MgLiTe2 (Amm2)

MgLiTe2 was derived from MgAgTe2 (Amm2) by replacing Ag by Li.

Structure relaxed by PBEsol in our DFT code. Relaxed separately: the hybrid HSE06 (our DFT code).

Computing times, on virtual CPUs of a shared AMD EPYC server
Method | k-points | One run
PBEsol (our DFT code) | 8×9×9 | 48 s on 1 CPU
r2SCAN (our DFT code) | 8×9×9 | 77 s on 1 CPU
HSE06 (our DFT code) | 7×7×7 | 44 s on 4 CPUs
One run is the wall time to compute the 4-atom cell from scratch, at fixed geometry with those k-points, plus any analysis of its bands, orbitals and charges, which differs between methods.

A machine-learned potential finds that this structure, once disturbed, distorts and gains at least 115 meV per atom. The plasma energy is the unscreened one, from the bands' slopes on the Fermi surface, which was sampled on a fine grid of its own, and not on the k-mesh. It is not the plasmon's energy, which is shifted by transitions between bands. Among metals that have been measured, Drude fits to optical data mostly come within 10% of such values for simple and noble metals. They are up to about 40% lower for transition metals and their compounds, and lower still for strongly correlated ones. The mean over directions is a root mean square. The product ρλ of resistivity and mean free path follows from the Fermi surface alone, which was sampled on a fine grid of its own, and not on the k-mesh. It assumes one mean free path λ for all electrons, and gives neither ρ nor λ by itself. The smaller it is, the less resistivity a thin film's or wire's surfaces add. As a guide to real films it is rough: among metals that have been measured, fits to resistivity against thickness match it for some, and are larger for most, at times tenfold. The mean over directions is a harmonic one. HSE06 tends to make a metal's bands too wide and its moments too large, so a GGA is often nearer to measurement.

The crystal is orthorhombic (Amm2). Its primitive cell in extended XYZ format, in Å:
4
Lattice="5.3603 0 0 0 2.7172 3.7095 0 -2.7172 3.7095" pbc="T T T"
Mg 2.68 0 5.621
Li 0 0 7.417
Te 0 0 4.61
Te 2.68 0 0.998

Property | Method and value
Formation energy (eV/atom) | PBEsol gives −0.628, HSE06 gives −0.725
Volume per atom (Å³) | PBEsol gives 27.01, HSE06 gives 28.05
Drude plasma energy (mean over directions), in eV | PBEsol gives 4.33
Resistivity times mean free path, ρλ (mean over directions), in 10⁻¹⁶ Ω m² | PBEsol gives 18.2

It has no band gap in PBEsol, and the states at the Fermi level are mainly Te p. It has none in HSE06 either. GAM in the program VASP has no result, as it relaxes the parent to another structure. SOGGA11 in the program VASP has no result, as it relaxes the parent to another structure.

At 0 K, PBEsol finds it unstable against strain.